Relaxed structures: Pt

Films of Pt with (110) faces were cut to different thicknesses. Each has the bulk's composition, and bare surfaces. The in-plane lattice was held at the bulk's, and all atoms relaxed.

The (110) surface of Pt (Fm-3m), 6.9 Å film, relaxed in PBEsol (VASP):
5
Lattice="2.7697 0 0 0 3.9169 0 0 0 18.5413" pbc="T T F"
Pt 1.385 1.958 6.64
Pt 0 0 7.8
Pt 1.385 1.958 9.271
Pt 0 0 10.741
Pt 1.385 1.958 11.901

The (110) surface of Pt (Fm-3m), 12.5 Å film, relaxed in PBEsol (VASP):
9
Lattice="2.7697 0 0 0 3.9169 0 0 0 24.0825" pbc="T T F"
Pt 1.385 1.958 6.637
Pt 0 0 7.804
Pt 1.385 1.958 9.31
Pt 0 0 10.65
Pt 1.385 1.958 12.041
Pt 0 0 13.432
Pt 1.385 1.958 14.773
Pt 0 0 16.278
Pt 1.385 1.958 17.446
